Relaxed structures: Nb2W2S3Se5

In Nb2W2S3Se5, one Se atom in 10 (site 1 of 5) was replaced by P, As or I. All runs used one cell of 24 atoms, in which the atoms and the lattice relaxed.

Nb2W2S3Se5 (Pm), relaxed in r2SCAN+D3(BJ):
{"group": "Pm", "cell": {"a": 5.779, "b": 3.34, "c": 12.68, "beta": 90.71}, "sites": [["Nb", "1a", 0.1747, 0, 0.2459], ["Nb", "1a", 0.8237, 0, 0.7514], ["S", "1b", 0.3289, 0.5, 0.1252], ["S", "1b", 0.6645, 0.5, 0.6285], ["S", "1b", 0.6707, 0.5, 0.8743], ["Se", "1a", 0.1723, 0, 0.6231], ["Se", "1a", 0.1797, 0, 0.8802], ["Se", "1a", 0.8207, 0, 0.1169], ["Se", "1a", 0.828, 0, 0.3745], ["Se", "1b", 0.3356, 0.5, 0.3829], ["W", "1b", 0.3518, 0.5, 0.7514], ["W", "1b", 0.6495, 0.5, 0.2458]]}

Nb2W2S3Se5 (Pm), relaxed in rVV10:
{"group": "Pm", "cell": {"a": 5.861, "b": 3.387, "c": 12.794, "beta": 90.98}, "sites": [["Nb", "1a", 0.1732, 0, 0.2457], ["Nb", "1a", 0.8248, 0, 0.7514], ["S", "1b", 0.3259, 0.5, 0.1245], ["S", "1b", 0.6648, 0.5, 0.6278], ["S", "1b", 0.6737, 0.5, 0.875], ["Se", "1a", 0.1716, 0, 0.6217], ["Se", "1a", 0.1818, 0, 0.8817], ["Se", "1a", 0.8185, 0, 0.1151], ["Se", "1a", 0.8285, 0, 0.3758], ["Se", "1b", 0.3355, 0.5, 0.3842], ["W", "1b", 0.3533, 0.5, 0.7515], ["W", "1b", 0.6484, 0.5, 0.2455]]}

Nb2W2S3Se5 (Pm), relaxed in HSE06+D3(BJ):
{"group": "Pm", "cell": {"a": 5.672, "b": 3.277, "c": 12.189, "beta": 90.73}, "sites": [["Nb", "1a", 0.1763, 0, 0.2459], ["Nb", "1a", 0.8232, 0, 0.7514], ["S", "1b", 0.3288, 0.5, 0.1191], ["S", "1b", 0.6642, 0.5, 0.6233], ["S", "1b", 0.6708, 0.5, 0.8795], ["Se", "1a", 0.1705, 0, 0.618], ["Se", "1a", 0.1784, 0, 0.8855], ["Se", "1a", 0.8226, 0, 0.112], ["Se", "1a", 0.8297, 0, 0.3796], ["Se", "1b", 0.3362, 0.5, 0.3885], ["W", "1b", 0.3504, 0.5, 0.7515], ["W", "1b", 0.649, 0.5, 0.2457]]}

P substituting for Se (site 1 of 5) in Nb2W2S3Se5 (Pm), 1 in 10, relaxed in r2SCAN+D3(BJ):
24
Lattice="-5.7837 3.337 0.0157 5.7837 3.337 -0.0157 0.0399 -3.337 -12.5928" pbc="T T T"
S 1.977 -1.676 -11.07
Se 4.831 0 -11.132
S 1.977 1.676 -11.07
P -0.952 0 -10.9
Nb 1.08 0 -9.506
W -1.991 1.643 -9.497
W 3.793 1.694 -9.512
Nb 1.095 3.337 -9.503
S -3.812 1.656 -7.908
S 1.971 1.681 -7.923
Se -0.958 3.337 -7.88
Se -0.953 0 -7.827
Se -1.941 1.667 -4.817
Se 3.843 1.67 -4.833
Se 0.991 0 -4.714
Se 0.992 3.337 -4.716
Nb -1.029 0 -3.081
W -3.77 1.665 -3.074
W 2.014 1.672 -3.09
Nb -1.032 3.337 -3.086
S -1.935 1.67 -1.542
Se 1 3.337 -1.453
S -1.935 5.004 -1.542
Se -4.778 3.337 -1.441

P substituting for Se (site 1 of 5) in Nb2W2S3Se5 (Pm), 1 in 10, relaxed in rVV10:
24
Lattice="-5.866 3.385 0.0213 5.866 3.385 -0.0213 0.0524 -3.385 -12.7091" pbc="T T T"
Se 4.903 0 -11.258
S 2.006 -1.699 -11.181
S 2.006 1.699 -11.181
P -0.959 0 -11.011
Nb 1.095 0 -9.594
W -2.013 1.661 -9.586
W 3.853 1.724 -9.607
Nb 1.115 3.385 -9.591
S -3.862 1.68 -7.972
S 2.004 1.705 -7.993
Se -0.956 0 -7.876
Se -0.965 3.385 -7.938
Se -1.961 1.692 -4.876
Se 3.905 1.693 -4.897
Se 1.01 0 -4.775
Se 1.01 3.385 -4.779
Nb -1.034 0 -3.106
W -3.818 1.689 -3.096
W 2.048 1.696 -3.117
Nb -1.037 3.385 -3.111
S -1.951 1.694 -1.547
S -1.951 5.076 -1.547
Se -4.839 3.385 -1.429
Se 1.021 3.385 -1.444

P substituting for Se (site 1 of 5) in Nb2W2S3Se5 (Pm), 1 in 10, relaxed in HSE06+D3(BJ):
24
Lattice="-5.6778 3.2727 0.021 5.6778 3.2727 -0.021 0.052 -3.2727 -12.1155" pbc="T T T"
Se 4.751 0 -10.771
S 1.937 -1.648 -10.708
S 1.937 1.648 -10.708
P -0.925 0 -10.554
W 3.726 1.659 -9.152
Nb 1.071 0 -9.143
W -1.951 1.614 -9.131
Nb 1.072 3.273 -9.135
S 1.939 1.647 -7.553
Se -0.925 0 -7.475
S -3.739 1.625 -7.532
Se -0.934 3.273 -7.511
Se -1.893 1.633 -4.704
Se 3.785 1.639 -4.725
Se 0.975 0 -4.604
Se 0.976 3.273 -4.605
Nb -0.996 0 -2.967
W -3.685 1.629 -2.959
W 1.993 1.644 -2.98
Nb -1.019 3.273 -2.975
S -1.886 1.64 -1.411
S -1.886 4.906 -1.411
Se -4.685 3.273 -1.326
Se 0.985 3.273 -1.347

As substituting for Se (site 1 of 5) in Nb2W2S3Se5 (Pm), 1 in 10, relaxed in r2SCAN+D3(BJ):
24
Lattice="-5.7899 3.3413 0.0622 5.7899 3.3413 -0.0622 0.1393 -3.3413 -12.6073" pbc="T T T"
Se 4.837 0 -11.151
S 1.986 -1.675 -11.073
As -0.949 0 -11.08
S 1.986 1.675 -11.073
Nb 1.109 0 -9.505
W -1.985 1.651 -9.469
W 3.805 1.69 -9.531
Nb 1.126 3.341 -9.495
S -3.785 1.663 -7.866
S 2.005 1.678 -7.929
Se -0.928 3.341 -7.865
Se -0.922 0 -7.846
Se 3.913 1.674 -4.871
Se -1.877 1.668 -4.809
Se 1.06 0 -4.724
Se 1.066 3.341 -4.731
Nb -0.952 0 -3.075
W 2.099 1.671 -3.109
Nb -0.949 3.341 -3.091
W -3.691 1.671 -3.047
S -1.841 1.68 -1.535
Se 1.092 3.341 -1.472
S -1.841 5.003 -1.535
Se -4.693 3.341 -1.407

As substituting for Se (site 1 of 5) in Nb2W2S3Se5 (Pm), 1 in 10, relaxed in rVV10:
24
Lattice="-5.8706 3.3881 0.078 5.8706 3.3881 -0.078 0.1743 -3.3881 -12.7337" pbc="T T T"
Se 4.918 0 -11.288
S 2.026 -1.697 -11.192
As -0.942 0 -11.227
S 2.026 1.697 -11.192
Nb 1.134 0 -9.6
W -1.989 1.659 -9.559
W 3.881 1.729 -9.637
Nb 1.163 3.388 -9.589
S 2.055 1.701 -8.006
Se -0.905 0 -7.895
S -3.816 1.687 -7.928
Se -0.919 3.388 -7.929
Se -1.891 1.692 -4.867
Se 3.979 1.697 -4.945
Se 1.082 0 -4.791
Se 1.089 3.388 -4.797
Nb -0.949 0 -3.101
W -3.731 1.694 -3.064
W 2.14 1.694 -3.142
Nb -0.946 3.388 -3.119
S -1.846 1.703 -1.539
Se 1.124 3.388 -1.468
S -1.846 5.073 -1.539
Se -4.744 3.388 -1.387

As substituting for Se (site 1 of 5) in Nb2W2S3Se5 (Pm), 1 in 10, relaxed in HSE06+D3(BJ):
24
Lattice="-5.6809 3.2761 0.0819 5.6809 3.2761 -0.0819 0.1847 -3.2761 -12.1249" pbc="T T T"
Se 4.766 0 -10.801
S 1.957 -1.644 -10.713
As -0.916 0 -10.73
S 1.957 1.644 -10.713
W 3.754 1.655 -9.177
Nb 1.109 0 -9.143
W -1.927 1.621 -9.096
Nb 1.121 3.276 -9.126
S 1.99 1.642 -7.563
Se -0.873 0 -7.484
S -3.69 1.634 -7.481
Se -0.882 3.276 -7.494
Se 3.864 1.643 -4.772
Se -1.816 1.633 -4.69
Se 1.057 0 -4.61
Se 1.068 3.276 -4.622
Nb -0.913 0 -2.952
W 2.095 1.637 -2.998
Nb -0.905 3.276 -2.982
W -3.586 1.639 -2.916
S -1.765 1.657 -1.397
Se 1.094 3.276 -1.364
S -1.765 4.895 -1.397
Se -4.579 3.276 -1.277

I substituting for Se (site 1 of 5) in Nb2W2S3Se5 (Pm), 1 in 10, relaxed in r2SCAN+D3(BJ):
24
Lattice="-5.7924 3.3497 0.0505 5.7924 3.3497 -0.0505 0.1128 -3.3497 -12.8167" pbc="T T T"
I -0.979 0 -11.467
Se 4.821 0 -11.258
S 1.969 -1.677 -11.138
S 1.969 1.677 -11.138
Nb 1.096 0 -9.579
W 3.817 1.64 -9.606
W -1.975 1.71 -9.556
Nb 1.059 3.35 -9.572
Se -0.943 0 -7.983
S -3.782 1.681 -7.979
S 2.01 1.668 -8.029
Se -0.947 3.35 -7.916
Se -1.887 1.674 -4.894
Se 3.906 1.675 -4.945
Se 1.054 0 -4.832
Se 1.055 3.35 -4.824
Nb -0.944 0 -3.18
W -3.727 1.682 -3.155
W 2.066 1.668 -3.205
Nb -0.948 3.35 -3.177
S -1.863 1.67 -1.653
S -1.863 5.03 -1.653
Se 1.095 3.35 -1.56
Se -4.705 3.35 -1.499

I substituting for Se (site 1 of 5) in Nb2W2S3Se5 (Pm), 1 in 10, relaxed in rVV10:
24
Lattice="-5.8736 3.3983 0.0642 5.8736 3.3983 -0.0642 0.1439 -3.3983 -12.9283" pbc="T T T"
I -0.983 0 -11.586
Se 4.901 0 -11.392
S 2.004 -1.701 -11.254
S 2.004 1.701 -11.254
Nb 1.13 0 -9.668
W 3.879 1.66 -9.701
Nb 1.09 3.398 -9.662
W -1.995 1.738 -9.637
S 2.052 1.692 -8.096
Se -0.937 0 -8.038
S -3.822 1.706 -8.031
Se -0.938 3.398 -7.966
Se 3.975 1.7 -5.01
Se 1.079 0 -4.893
Se -1.899 1.699 -4.946
Se 1.081 3.398 -4.883
Nb -0.937 0 -3.2
W -3.765 1.708 -3.167
W 2.109 1.69 -3.232
Nb -0.944 3.398 -3.197
S -1.867 1.693 -1.653
S -1.867 5.104 -1.653
Se -4.753 3.398 -1.472
Se 1.129 3.398 -1.55

I substituting for Se (site 1 of 5) in Nb2W2S3Se5 (Pm), 1 in 10, relaxed in HSE06+D3(BJ):
24
Lattice="-5.6792 3.2851 0.0426 5.6792 3.2851 -0.0426 0.0976 -3.2851 -12.3273" pbc="T T T"
I -0.961 0 -11.075
Se 4.727 0 -10.897
S 1.925 -1.643 -10.778
S 1.925 1.643 -10.778
Nb 1.063 0 -9.209
W 3.744 1.609 -9.235
W -1.936 1.676 -9.192
Nb 1.031 3.285 -9.212
S 1.959 1.639 -7.659
Se -0.927 0 -7.604
S -3.72 1.646 -7.616
Se -0.926 3.285 -7.553
Se -1.853 1.643 -4.78
Se 3.826 1.642 -4.823
Se 1.022 0 -4.713
Se 1.024 3.285 -4.702
Nb -0.943 0 -3.062
W 2.025 1.631 -3.081
Nb -0.943 3.285 -3.057
W -3.654 1.654 -3.038
S -1.833 1.634 -1.519
S -1.833 4.936 -1.519
Se -4.631 3.285 -1.384
Se 1.06 3.285 -1.44
